LaSe5 (Cmcm)

LaSe5 was modelled from ScSe5 (Cmcm) by replacing Sc by La.

Structure relaxed by r2SCAN+D3(BJ) in the program VASP. Also run on that structure: the hybrid HSE06+D3(BJ) (VASP). Relaxed separately: rev-vdW-DF2 (VASP).

Computing times, on virtual CPUs of a shared Intel Xeon server
Method | k-points | One run
r2SCAN+D3(BJ) (VASP) | 8×8×3 | 5.4 min on 6 CPUs
rev-vdW-DF2 (VASP) | 8×8×3 | 1.8 min on 12 CPUs
v2-sregTM (VASP) | 8×8×3 | 8.7 min on 2 CPUs
HSE06+D3(BJ) (VASP) | 8×8×4 | 98 min on 16 CPUs
One run is the wall time to compute the 12-atom cell from scratch, at fixed geometry with those k-points, plus any analysis of its bands, orbitals and charges, which differs between methods. HSE06+D3(BJ) (VASP) takes its exact exchange from every second k-point along each axis.

The cell's proportions changed by 30% as it relaxed. A machine-learned potential finds that this structure, once disturbed, distorts and gains at least 51 meV per atom. HSE06+D3(BJ) tends to make a metal's bands too wide and its moments too large, so a GGA is often nearer to measurement. The density of states is a broadened average over interpolated bands, and can be 20% or more from the value at the Fermi level itself.

The crystal is orthorhombic (Cmcm). Its primitive cell in fractional coordinates:
a, b, c = 4.061, 8.122, 10.857 Å; α, β, γ = 90°, 90°, 75.52°
La 0.8711 0.2578 0.75
La 0.1289 0.7422 0.25
Se 0.2136 0.5728 0.75
Se 0.7864 0.4272 0.25
Se 0.721 0.558 0.9293
Se 0.279 0.442 0.0707
Se 0.279 0.442 0.4293
Se 0.721 0.558 0.5707
Se 0.5149 0.9702 0.3596
Se 0.4851 0.0298 0.6404
Se 0.4851 0.0298 0.8596
Se 0.5149 0.9702 0.1404

Property | r2SCAN+D3(BJ) | HSE06+D3(BJ) | rev-vdW-DF2
Formation energy (eV/atom) | −0.780 | n/a | −0.694
Volume per atom (Å³) | 28.90 | n/a | 28.61
Density of states within 0.4 eV of E_F (states/eV per atom) | 0.42 | 0.35 | 0.45

It has no band gap in r2SCAN+D3(BJ), and the states at the Fermi level are mainly Se p. It has none in HSE06+D3(BJ) either.